Crystal record: Y3TiAl2O9 (P-3m1)

Y3TiAl2O9 was built from La3TiAl2O9 (P-3m1) by replacing La by Y.

How was it computed?
Structure relaxed by r2SCAN in the program VASP. Relaxed separately: PBEsol (VASP) and the machine-learned potential MACE-MPA-0.

Computing times, on virtual CPUs of a shared Intel Xeon server
Method | k-points | One run
r2SCAN (VASP) | 6×6×5 | not given
r2SCAN (GPAW) | 6×6×5 | 5.5 min on 8 CPUs
PBEsol (VASP) | 6×6×5 | not given
HSE06 (VASP) | 4×4×3 | not given
MACE-MPA-0 | n/a | under 1 s on 1 CPU
PBEsol+DMFT (w2dynamics) | 8×8×6 | not given
One run is the wall time to compute the 15-atom cell from scratch, at fixed geometry with those k-points, plus any analysis of its bands, orbitals and charges, which differs between methods. DMFT's k-points and times are for primitive cells, which can have fewer atoms, and one run covers its bands and all the iterations of its loop.

A machine-learned potential finds that this structure, once disturbed, distorts and gains at least 116 meV per atom. r2SCAN tends to overstate a metal's moments. The density of states is a broadened average over interpolated bands, and can be 20% or more from the value at the Fermi level itself. The spins were started parallel, and another order may lie lower.

Where are the atoms?
The crystal is trigonal (P-3m1). Its primitive cell in POSCAR format:
Y3TiAl2O9
1.0
0 -4.5675 2.637
0 4.5675 2.637
-6.5524 0 0
O Al Ti Y
9 2 1 3
Direct
0.5 0 0
0 0.5 0
0.5 0.5 0
0.1698 0.8302 0.6766
0.8302 0.1698 0.3234
0.1698 0.3397 0.6766
0.8302 0.6603 0.3234
0.6603 0.8302 0.6766
0.3397 0.1698 0.3234
0.3333 0.6667 0.8385
0.6667 0.3333 0.1615
0 0 0.5
0 0 0
0.3333 0.6667 0.319
0.6667 0.3333 0.681

What does the calculation predict?
Method | Formation energy (eV/atom) | Spin moment per atom (μB) | Volume per atom (Å³) | Density of states within 0.4 eV of E_F (states/eV per atom)
r2SCAN | −3.457 | 0.05 | 10.52 | 0.26
PBEsol | −3.238 | 0.03 | 10.41 | 0.32
MACE-MPA-0 | −3.281 | n/a | 10.76 | n/a

It has no band gap in r2SCAN, and the states at the Fermi level are mainly Ti d and Y d. Dynamical mean-field theory (PBEsol+DMFT in w2dynamics; U = 4.6 eV and J = 0.57 eV on Ti d; a static U of 8 eV on O p) describes the paramagnet at 600 K. Such results depend on U and J, and some true Mott insulators stay metals. The paramagnet is a bad metal, in which d electrons of Ti scatter too strongly to form quasiparticles, so it has no mass enhancement. It has unscreened d moments of up to 0.9 μB.

What is known of its stability?
At 0 K, MACE-MPA-0 finds it unstable, with imaginary vibration at the zone centre (down to 211i cm⁻¹).